Relaxed structures: NbCo2Al

In NbCo2Al, one Nb atom in 8 was replaced by V, Zr or Mo. All runs used one cell of 32 atoms, in which the atoms and the lattice relaxed.

V substituting for Nb in NbCo2Al (Fm-3m), 1 in 8, spin-polarized, relaxed in r2SCAN:
{"group": "Fm-3m", "cell": {"a": 11.82}, "sites": [["Al", "8c", 0.25, 0.25, 0.25], ["Al", "24e", 0, 0, 0.2483], ["Co", "32f", 0.1225, 0.1225, 0.1225], ["Co", "32f", 0.1249, 0.1249, 0.3751], ["Nb", "4b", 0, 0, 0.5], ["Nb", "24d", 0, 0.25, 0.25], ["V", "4a", 0, 0, 0]]}

V substituting for Nb in NbCo2Al (Fm-3m), 1 in 8, spin-polarized, relaxed in PBEsol:
{"group": "Fm-3m", "cell": {"a": 11.742}, "sites": [["Al", "8c", 0.25, 0.25, 0.25], ["Al", "24e", 0, 0, 0.2481], ["Co", "32f", 0.1227, 0.1227, 0.1227], ["Co", "32f", 0.1248, 0.1248, 0.3752], ["Nb", "4b", 0, 0, 0.5], ["Nb", "24d", 0, 0.25, 0.25], ["V", "4a", 0, 0, 0]]}

Zr substituting for Nb in NbCo2Al (Fm-3m), 1 in 8, spin-polarized, relaxed in r2SCAN:
{"group": "Fm-3m", "cell": {"a": 11.899}, "sites": [["Al", "8c", 0.25, 0.25, 0.25], ["Al", "24e", 0, 0, 0.251], ["Co", "32f", 0.125, 0.125, 0.375], ["Co", "32f", 0.1275, 0.1275, 0.1275], ["Nb", "4b", 0, 0, 0.5], ["Nb", "24d", 0, 0.25, 0.25], ["Zr", "4a", 0, 0, 0]]}

Zr substituting for Nb in NbCo2Al (Fm-3m), 1 in 8, spin-polarized, relaxed in PBEsol:
{"group": "Fm-3m", "cell": {"a": 11.817}, "sites": [["Al", "8c", 0.25, 0.25, 0.25], ["Al", "24e", 0, 0, 0.251], ["Co", "32f", 0.125, 0.125, 0.375], ["Co", "32f", 0.1275, 0.1275, 0.1275], ["Nb", "4b", 0, 0, 0.5], ["Nb", "24d", 0, 0.25, 0.25], ["Zr", "4a", 0, 0, 0]]}

Mo substituting for Nb in NbCo2Al (Fm-3m), 1 in 8, spin-polarized, relaxed in r2SCAN:
{"group": "Fm-3m", "cell": {"a": 11.854}, "sites": [["Al", "8c", 0.25, 0.25, 0.25], ["Al", "24e", 0, 0, 0.2492], ["Co", "32f", 0.1238, 0.1238, 0.1238], ["Co", "32f", 0.1249, 0.1249, 0.3751], ["Mo", "4a", 0, 0, 0], ["Nb", "4b", 0, 0, 0.5], ["Nb", "24d", 0, 0.25, 0.25]]}

Mo substituting for Nb in NbCo2Al (Fm-3m), 1 in 8, spin-polarized, relaxed in PBEsol:
{"group": "Fm-3m", "cell": {"a": 11.773}, "sites": [["Al", "8c", 0.25, 0.25, 0.25], ["Al", "24e", 0, 0, 0.249], ["Co", "32f", 0.124, 0.124, 0.124], ["Co", "32f", 0.1248, 0.1248, 0.3752], ["Mo", "4a", 0, 0, 0], ["Nb", "4b", 0, 0, 0.5], ["Nb", "24d", 0, 0.25, 0.25]]}
